Relaxed structures: Zr2Pt2GaSb

In Zr2Pt2GaSb, every Sb atom was replaced by P, As or Bi. Each began in the structure of Zr2Pt2GaSb, and the atoms and the lattice relaxed within its symmetry.

Zr2Pt2GaSb (I-42d), relaxed in PBEsol:
{"group": "I-42d", "cell": {"a": 6.252, "c": 12.481}, "sites": [["Ga", "4a", 0, 0, 0], ["Pt", "8d", 0.2443, 0.75, 0.125], ["Sb", "4b", 0, 0, 0.5], ["Zr", "8c", 0, 0, 0.245]]}

Zr2Pt2GaSb (I-42d), relaxed in r2SCAN+rVV10:
{"group": "I-42d", "cell": {"a": 6.273, "c": 12.524}, "sites": [["Ga", "4a", 0, 0, 0], ["Pt", "8d", 0.2444, 0.75, 0.125], ["Sb", "4b", 0, 0, 0.5], ["Zr", "8c", 0, 0, 0.2447]]}

Zr2Pt2GaP (I-42d), relaxed in PBEsol:
{"group": "I-42d", "cell": {"a": 6.067, "c": 12.254}, "sites": [["Ga", "4a", 0, 0, 0], ["P", "4b", 0, 0, 0.5], ["Pt", "8d", 0.241, 0.75, 0.625], ["Zr", "8c", 0, 0, 0.2456]]}

Zr2Pt2GaP (I-42d), relaxed in r2SCAN+rVV10:
{"group": "I-42d", "cell": {"a": 6.091, "c": 12.296}, "sites": [["Ga", "4a", 0, 0, 0], ["P", "4b", 0, 0, 0.5], ["Pt", "8d", 0.2427, 0.75, 0.625], ["Zr", "8c", 0, 0, 0.2457]]}

Zr2Pt2GaAs (I-42d), relaxed in PBEsol:
{"group": "I-42d", "cell": {"a": 6.133, "c": 12.333}, "sites": [["As", "4b", 0, 0, 0.5], ["Ga", "4a", 0, 0, 0], ["Pt", "8d", 0.2492, 0.75, 0.625], ["Zr", "8c", 0, 0, 0.2461]]}

Zr2Pt2GaAs (I-42d), relaxed in r2SCAN+rVV10:
{"group": "I-42d", "cell": {"a": 6.153, "c": 12.375}, "sites": [["As", "4b", 0, 0, 0.5], ["Ga", "4a", 0, 0, 0], ["Pt", "8d", 0.2498, 0.75, 0.125], ["Zr", "8c", 0, 0, 0.2461]]}

Zr2Pt2GaBi (I-42d), relaxed in r2SCAN+rVV10:
{"group": "I-42d", "cell": {"a": 6.338, "c": 12.626}, "sites": [["Bi", "4b", 0, 0, 0.5], ["Ga", "4a", 0, 0, 0], ["Pt", "8d", 0.2346, 0.75, 0.125], ["Zr", "8c", 0, 0, 0.2445]]}

Zr2Pt2GaAs (I-42d), held on the lattice of Zr2Pt2GaSb, relaxed in r2SCAN:
{"group": "I-42d", "cell": {"a": 6.292, "c": 12.565}, "sites": [["As", "4b", 0, 0, 0.5], ["Ga", "4a", 0, 0, 0], ["Pt", "8d", 0.2476, 0.75, 0.125], ["Zr", "8c", 0, 0, 0.2458]]}

Zr2Pt2GaAs (I-42d), held on the lattice of Zr2Pt2GaSb, relaxed in PBEsol:
{"group": "I-42d", "cell": {"a": 6.252, "c": 12.481}, "sites": [["As", "4b", 0, 0, 0.5], ["Ga", "4a", 0, 0, 0], ["Pt", "8d", 0.2493, 0.75, 0.125], ["Zr", "8c", 0, 0, 0.246]]}

Zr2Pt2GaAs (I-42d), held on the lattice of Zr2Pt2GaSb, relaxed in r2SCAN+rVV10:
{"group": "I-42d", "cell": {"a": 6.273, "c": 12.524}, "sites": [["As", "4b", 0, 0, 0.5], ["Ga", "4a", 0, 0, 0], ["Pt", "8d", 0.2481, 0.75, 0.125], ["Zr", "8c", 0, 0, 0.2459]]}
